Relaxed structures: Bi4Te3

The amount of P in Bi4Te3 was varied, by putting it in place of one Te atom (6-fold site) in cells of 28 and 14 atoms. In each cell the atoms and the lattice relaxed.

Bi4Te3 (R-3m), relaxed in PBE+D3(BJ) (VASP):
{"group": "R-3m", "cell": {"a": 4.447, "c": 41.5}, "sites": [["Bi", "6c", 0, 0, 0.1465], ["Bi", "6c", 0, 0, 0.2856], ["Te", "3a", 0, 0, 0], ["Te", "6c", 0, 0, 0.4222]]}

P substituting for Te (6-fold site) in Bi4Te3 (R-3m), 8.33% P, relaxed in PBE+D3(BJ) (VASP) (doubtful):
{"group": "R-3m", "cell": {"a": 8.791, "c": 41.428}, "sites": [["Bi", "6c", 0, 0, 0.1488], ["Bi", "6c", 0, 0, 0.2846], ["Bi", "18h", 0.0067, 0.5034, 0.1454], ["Bi", "18h", 0.0188, 0.5094, 0.7109], ["P", "3a", 0, 0, 0], ["Te", "6c", 0, 0, 0.4177], ["Te", "9e", 0, 0.5, 0], ["Te", "18h", 0.0041, 0.502, 0.5775]]}

P substituting for Te (6-fold site) in Bi4Te3 (R-3m), 16.7% P, relaxed in PBE+D3(BJ) (VASP) (doubtful):
14
Lattice="4.3251 0 0 -2.1625 -3.7456 0 -2.1625 1.2485 -27.7415" pbc="T T T"
Bi -2.163 -1.249 -26.186
Te 0 0 -24.297
Bi 0 -2.497 -21.959
Bi -2.163 -1.249 -20.195
Te 0 0 -17.713
Bi 0 -2.497 -15.925
Te -2.163 -1.249 -13.871
Bi 0 0 -11.817
Te 0 -2.497 -10.028
Bi 2.163 -1.249 -7.547
Bi 0 0 -5.783
Te 0 -2.497 -3.445
Bi 2.163 -1.249 -1.556
P 0 0 0
